Crystal record: BaCaCr2O6 (P4/mmm)

The starting structure is that of CaFeO3 (Pm-3m), with half of the Ca replaced by Ba and Fe replaced by Cr in one ordered arrangement.

VASP relaxed the cell in PBEsol, with PBE PAW potentials (O, Ca_sv, Cr_pv, Ba_sv_GW), a 520 eV cutoff, Gaussian smearing of 0.1 eV. A copy was also relaxed with the machine-learned potential MACE-MPA-0.

Computing times, on virtual CPUs of a shared server
Method | k-points | One run
PBEsol (VASP) | 9×9×4 | 3.9 min on 2 CPUs
r2SCAN (VASP) | 9×9×4 | 3.8 min on 4 CPUs
MACE-MPA-0 | n/a | under 1 s on 1 CPU
One run is the wall time to compute the 10-atom cell from scratch, at fixed geometry with those k-points, plus any analysis of its bands, orbitals and charges, which differs between methods.

A machine-learned potential finds that this structure, once disturbed, distorts and gains at least 8 meV per atom. The density of states is a broadened average over interpolated bands, and can be 20% or more from the value at the Fermi level itself. PBEsol often misses the gap of magnetic compounds like this one. Bulk BaCaCr2O6 was computed with parallel spins. At its relaxed geometry under PBEsol, one antiparallel start ends about 135 meV per magnetic atom lower, so the moment, gap and stability given are not the ground state's.

The crystal is tetragonal (P4/mmm). Its primitive cell in extended XYZ format, in Å:
10
Lattice="-3.8279 0 0 0 -3.8279 0 0 0 7.5438" pbc="T T T"
O 0 0 0
O -1.914 0 5.55
O 0 -1.914 5.55
O 0 0 3.772
O -1.914 0 1.994
O 0 -1.914 1.994
Ca -1.914 -1.914 3.772
Cr 0 0 5.604
Cr 0 0 1.94
Ba -1.914 -1.914 0

At 0 K, MACE-MPA-0 finds it unstable, with imaginary vibration at the zone centre (down to 65i cm⁻¹).

Formation energy (eV/atom): PBEsol gives −2.447
Spin moment per atom (μB): PBEsol gives 0.39
Volume per atom (Å³): PBEsol gives 11.05, MACE-MPA-0 gives 12.02
Bulk modulus (GPa): MACE-MPA-0 gives 141
Density of states at E_F (states/eV per atom): PBEsol gives 0.71

It has no band gap in PBEsol, and the states at the Fermi level are mainly Cr d and O p. Local-orbital PBE in the program CP2K has no result, as it didn't converge within the allowed steps.